Crystal record: Sn5C2Si3 (Imm2)

This crystal was derived from Sn5Ge2Si3 (Imm2; itself made from Si by substitution) by replacing Ge by C.

VASP relaxed the cell in r2SCAN, with PBE PAW potentials (C, Si, Sn_d), a 520 eV cutoff, Gaussian smearing of 0.1 eV. A copy was also relaxed with vdW-DF2 (VASP).

Computing times, on virtual CPUs of a shared Intel Xeon server
Method | k-points | One run
r2SCAN (VASP) | 8×8×8 | 3.9 min on 6 CPUs
vdW-DF2 (VASP) | 8×8×8 | 2.1 min on 8 CPUs
One run is the wall time to compute the 10-atom cell from scratch, at fixed geometry with those k-points, plus any analysis of its bands, orbitals and charges, which differs between methods.

A machine-learned potential finds that this structure, once disturbed, distorts and gains at least 344 meV per atom. The formation energy's elemental references include diamond-cubic C. vdW-DF2 is the second nonlocal van der Waals functional, made for molecules. The density of states is a broadened average over interpolated bands, and can be 20% or more from the value at the Fermi level itself.

Method | Formation energy (eV/atom) | Volume per atom (Å³) | Density of states at E_F (states/eV per atom)
r2SCAN | 0.810 | 22.98 | 0.18
vdW-DF2 | 0.770 | 25.75 | 0.24

It has no band gap in r2SCAN, and the states at the Fermi level are mainly Sn p and C p. The machine-learned potential MACE-MPA-0 has no result, as its cell changes shape by over a third as it relaxes.

In r2SCAN it is unstable against its elements.

data_Sn5C2Si3
_symmetry_space_group_name_H-M 'Imm2'
_symmetry_Int_Tables_number 44
_cell_length_a 3.851
_cell_length_b 4.048
_cell_length_c 29.486
_cell_angle_alpha 90
_cell_angle_beta 90
_cell_angle_gamma 90
loop_
_atom_site_label
_atom_site_fract_x
_atom_site_fract_y
_atom_site_fract_z
Si1 0.5 0 0.0635
Si2 0 0 0.1089
Si3 0 0 0.5197
C1 0.5 0 0.2284
C2 0 0 0.7026
Sn1 0 0.5 0.3332
Sn2 0 0 0.9002
Sn3 0 0 0.2668
Sn4 0 0.5 0.1628
Sn5 0.5 0 0.4639